Relaxed structures: Pd8InAl2

Films of Pd8InAl2 with (100) faces were cut to different thicknesses. Each has the bulk's composition, and bare surfaces. Indices refer to the conventional cell of the ordered crystal (C2/m). The in-plane lattice was held at the bulk's, and all atoms relaxed.

Pd8InAl2 (C2/m), relaxed in PBEsol:
{"group": "C2/m", "cell": {"a": 13.642, "b": 4.041, "c": 6.261, "beta": 109.28}, "sites": [["Al", "4i", 0.2172, 0.5, 0.6591], ["In", "2a", 0, 0, 0], ["Pd", "4i", 0.0415, 0.5, 0.7277], ["Pd", "4i", 0.1041, 0, 0.4725], ["Pd", "4i", 0.1566, 0.5, 0.2253], ["Pd", "4i", 0.1797, 0, 0.9293]]}

The (100) surface of Pd8InAl2 (C2/m), 6.4 Å film, relaxed in r2SCAN:
11
Lattice="4.0776 0 0 0 6.3058 0 0 0 18.5936" pbc="T T F"
Al 0 5.404 6.796
Pd 2.039 0.858 6.868
Pd 0 2.86 7.284
Pd 2.039 4.722 7.997
Pd 0 0.436 8.794
In 2.039 2.268 9.297
Pd 0 4.1 9.799
Pd 2.039 6.12 10.597
Pd 0 1.677 11.309
Pd 2.039 3.678 11.726
Al 0 5.439 11.798

The (100) surface of Pd8InAl2 (C2/m), 6.4 Å film, relaxed in PBEsol:
11
Lattice="4.0408 0 0 0 6.261 0 0 0 18.5936" pbc="T T F"
Al 0 5.371 6.77
Pd 2.02 0.869 6.885
Pd 0 2.835 7.312
Pd 2.02 4.705 8.015
Pd 0 0.419 8.79
In 2.02 2.252 9.297
Pd 0 4.085 9.804
Pd 2.02 6.06 10.578
Pd 0 1.669 11.282
Pd 2.02 3.635 11.708
Al 0 5.394 11.824

The (100) surface of Pd8InAl2 (C2/m), 12.9 Å film, relaxed in r2SCAN:
22
Lattice="4.0776 0 0 0 6.3058 0 0 0 25.032" pbc="T T F"
Pd 2.039 0.827 6.81
Al 0 5.41 6.824
Pd 0 2.89 7.296
Pd 2.039 4.781 8.075
Pd 0 0.448 8.83
In 2.039 2.259 9.145
Pd 0 4.158 9.847
Pd 2.039 6.106 10.704
Pd 0 1.572 11.374
Pd 2.039 3.485 11.561
Al 0 5.384 12.067
Al 2.039 1.42 12.965
Pd 0 3.319 13.471
Pd 2.039 5.233 13.658
Pd 0 0.699 14.328
Pd 2.039 2.646 15.185
In 0 4.546 15.887
Pd 2.039 0.051 16.202
Pd 0 2.023 16.957
Pd 2.039 3.914 17.736
Al 2.039 1.395 18.208
Pd 0 5.978 18.222

The (100) surface of Pd8InAl2 (C2/m), 12.9 Å film, relaxed in PBEsol:
22
Lattice="4.0408 0 0 0 6.261 0 0 0 25.032" pbc="T T F"
Pd 2.02 0.847 6.843
Al 0 5.379 6.805
Pd 0 2.869 7.328
Pd 2.02 4.76 8.091
Pd 0 0.437 8.83
In 2.02 2.251 9.175
Pd 0 4.141 9.855
Pd 2.02 6.059 10.685
Pd 0 1.573 11.351
Pd 2.02 3.477 11.571
Al 0 5.353 12.078
Al 2.02 1.403 12.953
Pd 0 3.279 13.461
Pd 2.02 5.183 13.681
Pd 0 0.697 14.347
Pd 2.02 2.615 15.177
In 0 4.505 15.857
Pd 2.02 0.058 16.202
Pd 0 1.996 16.941
Pd 2.02 3.887 17.704
Al 2.02 1.377 18.227
Pd 0 5.909 18.188

The (100) surface of Pd8InAl2 (C2/m), 19.3 Å film, relaxed in r2SCAN:
33
Lattice="4.0776 0 0 0 6.3058 0 0 0 31.4704" pbc="T T F"
Pd 2.039 0.834 6.788
Al 0 5.416 6.788
Pd 0 2.899 7.282
Pd 2.039 4.78 8.045
Pd 0 0.446 8.799
In 2.039 2.263 9.127
Pd 0 4.164 9.839
Pd 2.039 6.09 10.683
Pd 0 1.55 11.341
Pd 2.039 3.479 11.55
Al 0 5.391 12.071
Al 2.039 1.407 12.949
Pd 0 3.285 13.416
Pd 2.039 5.24 13.671
Pd 0 0.723 14.366
Pd 2.039 2.638 15.209
In 0 4.536 15.735
Pd 2.039 0.128 16.261
Pd 0 2.044 17.105
Pd 2.039 3.833 17.8
Pd 0 5.787 18.054
Al 2.039 1.36 18.522
Al 0 3.681 19.399
Pd 2.039 5.594 19.92
Pd 0 1.216 20.129
Pd 2.039 2.982 20.788
Pd 0 4.908 21.631
In 2.039 0.503 22.343
Pd 0 2.321 22.671
Pd 2.039 4.292 23.425
Pd 0 6.173 24.188
Pd 2.039 1.933 24.682
Al 0 3.657 24.682

The (100) surface of Pd8InAl2 (C2/m), 19.3 Å film, relaxed in PBEsol:
33
Lattice="4.0408 0 0 0 6.261 0 0 0 31.4704" pbc="T T F"
Pd 2.02 0.882 6.827
Al 0 5.413 6.774
Pd 0 2.906 7.319
Pd 2.02 4.789 8.068
Pd 0 0.462 8.806
In 2.02 2.283 9.163
Pd 0 4.173 9.852
Pd 2.02 6.071 10.669
Pd 0 1.58 11.322
Pd 2.02 3.496 11.567
Al 0 5.38 12.087
Al 2.02 1.413 12.944
Pd 0 3.266 13.419
Pd 2.02 5.209 13.696
Pd 0 0.734 14.391
Pd 2.02 2.617 15.208
In 0 4.504 15.735
Pd 2.02 0.13 16.262
Pd 0 2.013 17.079
Pd 2.02 3.799 17.774
Pd 0 5.742 18.052
Al 2.02 1.334 18.526
Al 0 3.628 19.383
Pd 2.02 5.512 19.904
Pd 0 1.167 20.149
Pd 2.02 2.937 20.801
Pd 0 4.835 21.619
In 2.02 0.464 22.308
Pd 0 2.285 22.665
Pd 2.02 4.219 23.402
Pd 0 6.102 24.152
Pd 2.02 1.865 24.644
Al 0 3.595 24.697
